Orthorhombic ZrAsP from first principles

ZrAsP was modelled from ZrAs2 (Pnma) by replacing 50% of the As by P in an ordered pattern.

We optimised the atoms and lattice with plane-wave PBEsol in VASP, keeping the symmetry. For comparison we relaxed it with the machine-learned potential PET-OMat-S.

Computing times, on virtual CPUs of a shared server
Method | k-points | One run
PBEsol (VASP) | 5×9×4 | 3.2 min on 2 CPUs
TPSS (VASP) | 5×9×4 | 2.7 min on 6 CPUs
PET-OMat-S | n/a | under 1 s on 1 CPU
One run is the wall time to compute the 12-atom cell from scratch, at fixed geometry with those k-points, plus any analysis of its bands, orbitals and charges, which differs between methods.

The density of states is a broadened average over interpolated bands, and can be 20% or more from the value at the Fermi level itself. The formation energy's elemental references include orthorhombic P. The k-mesh alone can make changes of about 3% in the density of states, so its trend here is hardly resolved.

Property | PBEsol | PET-OMat-S
Formation energy (eV/atom) | −0.985 | −0.884
Volume per atom (Å³) | 17.48 | 18.10
Bulk modulus (GPa) | n/a | 116
Density of states within 0.4 eV of E_F (states/eV per atom) | 0.18 | n/a

It has no band gap in PBEsol.

At 0 K, PET-OMat-S finds no imaginary vibration in a supercell of 48 atoms. Its PBEsol energy of mixing from ZrAs2 and ZrP2 in the Pnma structure is +23 meV/atom.

The crystal is orthorhombic (Pmc21). Its primitive cell in extended XYZ format, in Å:
12
Lattice="6.604 0 0 0 3.5777 0 0 0 8.8761" pbc="T T T"
P 4.079 2.683 8.507
P 0.777 2.683 4.807
P 3.876 2.683 3.136
P 0.574 2.683 1.302
As 2.533 0.894 0.365
As 5.835 0.894 4.073
As 2.713 0.894 5.698
As 6.015 0.894 7.616
Zr 4.8 2.683 5.893
Zr 1.811 0.894 2.995
Zr 1.498 2.683 7.421
Zr 5.113 0.894 1.443